Relaxed structures: Ga6AlAs7

One point defect at a time was put into Ga6AlAs7: Ga vacancy (site 1 of 2); As vacancy (site 3 of 3). The perfect cell has 42 atoms. Its lattice was held, and the atoms relaxed.

Ga6AlAs7 (R3), relaxed in r2SCAN:
{"group": "R3", "cell": {"a": 10.605, "c": 9.818}, "sites": [["Al", "3a", 0, 0, 0.5715], ["As", "3a", 0, 0, 0.3215], ["As", "9b", 0.0475, 0.8094, 0.988], ["As", "9b", 0.1429, 0.4286, 0.3216], ["Ga", "9b", 0.0477, 0.8098, 0.2378], ["Ga", "9b", 0.1426, 0.4285, 0.5716]]}

Ga6AlAs7 (R3), relaxed in PBEsol:
{"group": "R3", "cell": {"a": 10.592, "c": 9.805}, "sites": [["Al", "3a", 0, 0, 0.4285], ["As", "3a", 0, 0, 0.6788], ["As", "9b", 0.0478, 0.2383, 0.3449], ["As", "9b", 0.1427, 0.7142, 0.6787], ["Ga", "9b", 0.0474, 0.2381, 0.095], ["Ga", "9b", 0.1431, 0.7143, 0.4289]]}

A neutral Ga vacancy (site 1 of 2) in Ga6AlAs7 (R3), 42-atom cell, spin-polarized, relaxed in r2SCAN:
41
Lattice="0 0 9.8178 10.605 0 0 -5.3025 9.1842 0" pbc="T T T"
As 0.76 2.186 0.095
Ga 7.66 3.507 2.35
Ga 3.754 4.74 2.348
Ga -3.841 7.502 2.348
Ga 4.488 0.906 2.358
Al -0.005 6.057 2.356
Ga 3.094 8.775 2.357
As 0.062 0.201 3.082
As 2.828 2.577 3.088
As -0.618 3.782 3.098
As 6.06 5.246 3.145
As 6.809 1.326 3.152
As 2.29 6.559 3.156
As -1.527 7.855 3.154
Al 0.007 0.017 5.543
Ga 3.018 2.622 5.541
Ga -0.752 3.926 5.545
Ga 6.827 1.322 5.612
Ga 6.058 5.246 5.599
Ga 2.275 6.545 5.617
Ga -1.527 7.881 5.616
As 2.263 0.456 6.433
As 9.108 1.754 6.435
As 5.293 3.061 6.418
As 1.507 4.353 6.431
As -2.268 5.68 6.418
As 4.551 7.009 6.418
As 0.759 8.31 6.427
Ga 2.223 0.496 8.915
Ga 9.169 1.768 8.916
Al 5.296 3.057 8.89
Ga 1.489 4.298 8.912
Ga -2.265 5.68 8.887
Ga 4.543 7.006 8.89
Ga 0.756 8.306 8.89
As 4.533 0.869 9.709
As 7.585 3.489 9.699
As 3.774 4.809 9.697
As 0.01 6.111 9.705
As -3.784 7.446 9.696
As 3.032 8.762 9.707

A neutral Ga vacancy (site 1 of 2) in Ga6AlAs7 (R3), 42-atom cell, spin-polarized, relaxed in PBEsol:
41
Lattice="0 0 9.8049 10.5916 0 0 -5.2958 9.1726 0" pbc="T T T"
As 0.756 2.181 0.179
Ga 4.468 0.925 2.373
Ga 7.68 3.515 2.359
Ga 3.75 4.704 2.363
Al -0.016 6.032 2.372
Ga -3.867 7.505 2.366
Ga 3.115 8.765 2.374
As 0.094 0.297 3.027
As 6.803 1.331 3.142
As 2.736 2.558 3.05
As -0.552 3.71 3.056
As 6.058 5.236 3.133
As 2.292 6.55 3.147
As -1.534 7.847 3.146
Al 0.005 0.017 5.494
Ga 3.015 2.617 5.506
Ga -0.746 3.923 5.508
Ga 6.831 1.322 5.608
Ga 6.051 5.239 5.593
Ga 2.27 6.525 5.615
Ga -1.532 7.879 5.614
As 2.25 0.462 6.426
As 9.108 1.756 6.424
As 5.279 3.054 6.4
As 1.505 4.336 6.427
As -2.258 5.668 6.401
As 4.547 7.006 6.401
As 0.759 8.299 6.417
Ga 2.2 0.509 8.914
Ga 9.181 1.769 8.91
Al 5.287 3.052 8.88
Ga 1.478 4.269 8.913
Ga -2.263 5.673 8.876
Ga 4.535 6.999 8.879
Ga 0.754 8.296 8.887
As 4.516 0.863 9.702
As 7.578 3.48 9.687
As 3.763 4.806 9.689
As 0.013 6.099 9.695
As -3.778 7.438 9.688
As 3.028 8.759 9.699

A neutral As vacancy (site 3 of 3) in Ga6AlAs7 (R3), 42-atom cell, spin-polarized, relaxed in r2SCAN:
41
Lattice="0 0 9.8178 10.605 0 0 -5.3025 9.1842 0" pbc="T T T"
Ga 3.746 4.851 2.248
Ga 4.535 0.879 2.339
Ga 7.578 3.469 2.348
Al -0.006 6.12 2.342
Ga 3.059 8.717 2.309
Ga 0.729 2.12 2.396
Ga -3.819 7.479 2.363
As 3.015 2.637 3.128
As 6.028 5.257 3.113
As 2.267 6.568 3.148
As 6.82 1.287 3.151
As -0.761 3.926 3.169
As -1.525 7.87 3.158
As 5.249 9.113 3.338
Ga 6.243 4.97 5.498
Ga 6.817 1.304 5.615
Ga 2.91 2.591 5.588
Ga -0.69 3.906 5.618
Ga 2.572 6.745 5.627
Ga -1.535 7.893 5.612
Al 5.027 8.773 5.903
As 2.127 0.354 6.43
As 5.215 3.006 6.445
As 1.585 4.486 6.417
As 0.766 8.301 6.425
As 9.095 1.698 6.453
As -2.25 5.675 6.463
Ga 4.632 7.2 8.534
Ga 2.285 0.455 8.884
Ga 9.078 1.791 8.902
Al 5.287 3.121 8.907
Ga 1.544 4.391 8.879
Ga -2.269 5.728 8.938
Ga 0.768 8.354 8.882
As 3.831 4.973 9.575
As 4.548 0.918 9.702
As 0.757 2.195 9.732
As 7.567 3.539 9.715
As 0.022 6.15 9.702
As -3.796 7.475 9.715
As 3.056 8.772 9.666

A neutral As vacancy (site 3 of 3) in Ga6AlAs7 (R3), 42-atom cell, spin-polarized, relaxed in PBEsol:
41
Lattice="0 0 9.8049 10.5916 0 0 -5.2958 9.1726 0" pbc="T T T"
Ga 3.743 4.844 2.249
Ga 4.528 0.874 2.337
Al -0.003 6.114 2.342
Ga 3.064 8.705 2.296
Ga 0.73 2.118 2.391
Ga 7.564 3.466 2.353
Ga -3.82 7.471 2.359
As 6.813 1.28 3.142
As 3.013 2.634 3.126
As 6.018 5.255 3.116
As -0.759 3.92 3.165
As 2.274 6.565 3.154
As -1.526 7.858 3.156
As 5.244 9.107 3.339
Ga 6.198 5 5.518
Ga 6.816 1.316 5.605
Ga 2.891 2.581 5.583
Ga -0.678 3.909 5.61
Ga 2.619 6.771 5.625
Ga -1.536 7.881 5.61
Al 4.982 8.708 5.89
As 2.092 0.34 6.413
As 9.099 1.692 6.44
As 5.195 2.996 6.438
As 1.602 4.509 6.404
As 0.775 8.296 6.414
As -2.246 5.664 6.461
Ga 4.626 7.162 8.505
Ga 2.276 0.451 8.863
Ga 9.068 1.788 8.887
Al 5.279 3.113 8.9
Ga 1.542 4.383 8.864
Ga -2.262 5.725 8.931
Ga 0.773 8.347 8.867
As 3.823 4.97 9.565
As 3.066 8.75 9.639
As 4.539 0.909 9.69
As 0.757 2.191 9.717
As 7.561 3.536 9.706
As 0.03 6.145 9.688
As -3.8 7.464 9.698
